Relaxed structures: TaNbO5

Shear strain was applied to TaNbO5 between [100] and [010]. The strain is the decrease of the right angle between them, in hundredths of a radian. Indices refer to the conventional cell of the ordered crystal (Pmm2). Only the atoms relaxed in the strained cells.

TaNbO5 (Pmm2), +1.2% shear strain between [100] and [010], relaxed in PBEsol (VASP):
{"group": "P2", "cell": {"a": 3.832, "b": 3.902, "c": 12.955, "beta": 90.69}, "sites": [["Nb", "2e", 0.496, 0.9498, 0.646], ["O", "1a", 0, 0.0124, 0], ["O", "1d", 0.5, 0.9942, 0.5], ["O", "2e", 0.0038, 0.9981, 0.3152], ["O", "2e", 0.0049, 0.516, 0.8502], ["O", "2e", 0.4918, 0.4887, 0.6486], ["O", "2e", 0.4986, 0.0063, 0.1853], ["Ta", "2e", 0.002, 0.0377, 0.8533]]}

TaNbO5 (Pmm2), +2.4% shear strain between [100] and [010], relaxed in PBEsol (VASP):
{"group": "P2", "cell": {"a": 3.832, "b": 3.902, "c": 12.956, "beta": 91.38}, "sites": [["Nb", "2e", 0.4916, 0.9499, 0.646], ["O", "1a", 0, 0.0123, 0], ["O", "1d", 0.5, 0.9943, 0.5], ["O", "2e", 0.0082, 0.9981, 0.3152], ["O", "2e", 0.009, 0.516, 0.8503], ["O", "2e", 0.4828, 0.4889, 0.6484], ["O", "2e", 0.4977, 0.0064, 0.1853], ["Ta", "2e", 0.0036, 0.0375, 0.8533]]}

TaNbO5 (Pmm2), +3.6% shear strain between [100] and [010], relaxed in PBEsol (VASP):
{"group": "P2", "cell": {"a": 3.833, "b": 3.902, "c": 12.957, "beta": 92.06}, "sites": [["Nb", "2e", 0.4889, 0.9502, 0.6459], ["O", "1a", 0, 0.0121, 0], ["O", "1d", 0.5, 0.9945, 0.5], ["O", "2e", 0.0105, 0.998, 0.3151], ["O", "2e", 0.0159, 0.5158, 0.8505], ["O", "2e", 0.4765, 0.4891, 0.6481], ["O", "2e", 0.4949, 0.0064, 0.1854], ["Ta", "2e", 0.0068, 0.0372, 0.8534]]}
